Crystal record: FeCo4NiPd2 (Cm)

FeCo4NiPd2 was derived from FeCo4Pd3 (Pm; itself made from Co by substitution) by replacing 33.3% of the Pd by Ni in an ordered pattern.

Method
Structure relaxed by r2SCAN in the program VASP. Relaxed separately: PBEsol (VASP) and the machine-learned potential PET-OMat-S.

Computing times, on virtual CPUs of a shared Intel Xeon server
Method | k-points | One run
r2SCAN (VASP) | 7×7×4 | 17 min on 16 CPUs
PBEsol (VASP) | 7×7×4 | 4.2 min on 16 CPUs
PET-OMat-S | n/a | under 1 s on 1 CPU
One run is the wall time to compute the 16-atom cell from scratch, at fixed geometry with those k-points, plus any analysis of its bands, orbitals and charges, which differs between methods.

r2SCAN tends to overstate a metal's moments. The density of states is a broadened average over interpolated bands, and can be 20% or more from the value at the Fermi level itself. The spins were started parallel, and another order may lie lower.

Properties
Property | r2SCAN | PBEsol | PET-OMat-S
Formation energy (eV/atom) | 0.040 | 0.078 | 0.058
Spin moment per atom (μB) | 1.47 | 1.35 | n/a
Volume per atom (Å³) | 12.13 | 11.72 | 12.25
Bulk modulus (GPa) | n/a | n/a | 166
Density of states within 0.4 eV of E_F (states/eV per atom) | 0.86 | 1.06 | n/a

It has no band gap in r2SCAN.

Stability
At 0 K, PET-OMat-S finds no imaginary vibration in a supercell of 64 atoms. In r2SCAN it is unstable against its elements.

Structure
data_FeCo4NiPd2
_symmetry_space_group_name_H-M 'Cm'
_symmetry_Int_Tables_number 8
_cell_length_a 8.893
_cell_length_b 5.197
_cell_length_c 8.875
_cell_angle_alpha 90
_cell_angle_beta 108.9
_cell_angle_gamma 90
loop_
_atom_site_label
_atom_site_fract_x
_atom_site_fract_y
_atom_site_fract_z
Fe1 0.2512 0 0.7441
Fe2 0.7456 0 0.7407
Co1 0.4896 0.2508 0.7451
Co2 0.0088 0.2503 0.2545
Co3 0.2554 0.2491 0.494
Co4 0.7458 0 0.2619
Co5 0.2491 0 0.263
Ni1 0.9973 0 0.999
Pd1 0.4981 0 0.0001
Pd2 0.0051 0 0.5003
Ni2 0.5042 0 0.4996
Pd3 0.2481 0.2499 0.0021